Tetragonal Pb2GaTaN4 from first principles

Pb2GaTaN4 was built from Sr2GaVN4 (P4mm; itself made from SrTiN2 by substitution) by replacing V by Ta, then replacing Sr by Pb.

Method
We optimised the atoms and lattice with plane-wave PBEsol in VASP, keeping the symmetry. We then ran the hybrid HSE06@PBE (GPAW) on the result. For comparison we relaxed it with the machine-learned potential MACE-MPA-0+D3(BJ).

Computing times, on virtual CPUs of a shared server
Method | k-points | One run
PBEsol (VASP) | 7×7×3 | not given
r2SCAN+rVV10 (VASP) | 7×7×3 | not given
HSE06@PBE (GPAW) | 4×4×2 | 3.8 min on 2 CPUs
MACE-MPA-0+D3(BJ) | n/a | under 1 s on 1 CPU
One run is the wall time to compute the 8-atom cell from scratch, at fixed geometry with those k-points, plus any analysis of its bands, orbitals and charges, which differs between methods.

A machine-learned potential finds that this structure, once disturbed, distorts and gains at least 63 meV per atom. The HSE06@PBE k-mesh misses a band edge, which was reached by a step of 0.12 eV along the PBEsol bands. Spin-orbit coupling is left out of the properties listed below, though the crystal holds Pb.

Structure
data_Pb2GaTaN4
_symmetry_space_group_name_H-M 'P4mm'
_symmetry_Int_Tables_number 99
_cell_length_a 3.9
_cell_length_b 3.9
_cell_length_c 7.713
_cell_angle_alpha 90
_cell_angle_beta 90
_cell_angle_gamma 90
loop_
_atom_site_label
_atom_site_fract_x
_atom_site_fract_y
_atom_site_fract_z
N1 0 0 0.8377
N2 0.5 0.5 0.1529
N3 0 0.5 0.5033
Ta1 0 0 0.59
Ga1 0.5 0.5 0.4011
Pb1 0 0 0.1513
Pb2 0.5 0.5 0.8603

Properties
Method | Band gap (eV) | Formation energy (eV/atom) | Volume per atom (Å³) | Harmonic-mean electron mass (m_e)
PBEsol | 0.50 | −0.176 | 14.66 | 0.195
HSE06@PBE | 1.12 | n/a | n/a | n/a
MACE-MPA-0+D3(BJ) | n/a | −0.243 | 14.99 | n/a

In PBEsol the gap is indirect; the valence edge is mainly N p.

Stability
At 0 K, MACE-MPA-0+D3(BJ) finds it unstable, with imaginary vibration at the zone centre (down to 151i cm⁻¹).